Relaxed structures: SrIn2As2

Films of SrIn2As2 with (11-20) faces were cut to different thicknesses. Each has the bulk's composition, and bare surfaces. Indices refer to the conventional cell of the ordered crystal (P63/mmc). The in-plane lattice was held at the bulk's, and all atoms relaxed.

SrIn2As2 (P63/mmc), relaxed in PBE (VASP):
{"group": "P6_3/mmc", "cell": {"a": 4.309, "c": 18.31}, "sites": [["As", "4f", "1/3", "2/3", 0.6085], ["In", "4f", "1/3", "2/3", 0.1728], ["Sr", "2a", 0, 0, 0]]}

The (11-20) surface of SrIn2As2 (P63/mmc), 4.3 Å film, relaxed in PBE (VASP):
20
Lattice="18.3099 0 0 0 7.463 0 0 0 15.1524" pbc="T T F"
As 1.822 1.292 6.42
As 7.333 1.292 6.42
As 10.977 6.171 6.42
As 16.488 6.171 6.42
Sr 0 3.731 6.617
Sr 9.155 3.731 6.617
In 12.346 0.795 7.23
In 15.119 0.795 7.23
In 3.191 6.668 7.23
In 5.964 6.668 7.23
In 3.191 2.937 7.923
In 5.964 2.937 7.923
In 12.346 4.526 7.923
In 15.119 4.526 7.923
Sr 0 0 8.535
Sr 9.155 0 8.535
As 10.977 2.44 8.732
As 16.488 2.44 8.732
As 1.822 5.023 8.732
As 7.333 5.023 8.732

The (11-20) surface of SrIn2As2 (P63/mmc), 6.5 Å film, relaxed in PBE (VASP):
30
Lattice="18.3099 0 0 0 7.463 0 0 0 17.3048" pbc="T T F"
As 1.904 1.366 6.398
As 7.251 1.366 6.398
As 11.059 6.097 6.398
As 16.406 6.097 6.398
Sr 0 3.731 6.537
Sr 9.155 3.731 6.537
In 12.306 0.868 6.753
In 15.159 0.868 6.753
In 3.151 6.595 6.753
In 6.004 6.595 6.753
Sr 0 0 8.652
Sr 9.155 0 8.652
In 3.129 2.352 8.652
In 6.026 2.352 8.652
As 11.173 2.533 8.652
As 16.291 2.533 8.652
As 2.018 4.93 8.652
As 7.137 4.93 8.652
In 12.284 5.111 8.652
In 15.181 5.111 8.652
In 12.306 0.868 10.552
In 15.159 0.868 10.552
In 3.151 6.595 10.552
In 6.004 6.595 10.552
Sr 0 3.731 10.768
Sr 9.155 3.731 10.768
As 1.904 1.366 10.907
As 7.251 1.366 10.907
As 11.059 6.097 10.907
As 16.406 6.097 10.907

The (11-20) surface of SrIn2As2 (P63/mmc), 8.6 Å film, relaxed in PBE (VASP):
40
Lattice="18.3099 0 0 0 7.463 0 0 0 19.4572" pbc="T T F"
As 1.861 1.37 6.393
As 7.294 1.37 6.393
As 11.016 6.093 6.393
As 16.449 6.093 6.393
Sr 0 3.731 6.63
Sr 9.155 3.731 6.63
In 12.338 0.757 7.03
In 15.127 0.757 7.03
In 3.183 6.706 7.03
In 5.972 6.706 7.03
Sr 0 0 8.54
Sr 9.155 0 8.54
In 3.158 2.492 8.489
In 5.997 2.492 8.489
In 12.313 4.97 8.489
In 15.152 4.97 8.489
As 11.126 2.49 8.666
As 16.339 2.49 8.666
As 1.971 4.973 8.666
As 7.184 4.973 8.666
As 1.971 1.241 10.791
As 7.184 1.241 10.791
As 11.126 6.222 10.791
As 16.339 6.222 10.791
Sr 0 3.731 10.917
Sr 9.155 3.731 10.917
In 12.313 1.239 10.968
In 15.152 1.239 10.968
In 3.158 6.224 10.968
In 5.997 6.224 10.968
In 3.183 2.974 12.427
In 5.972 2.974 12.427
In 12.338 4.489 12.427
In 15.127 4.489 12.427
Sr 0 0 12.828
Sr 9.155 0 12.828
As 11.016 2.361 13.064
As 16.449 2.361 13.064
As 1.861 5.101 13.064
As 7.294 5.101 13.064
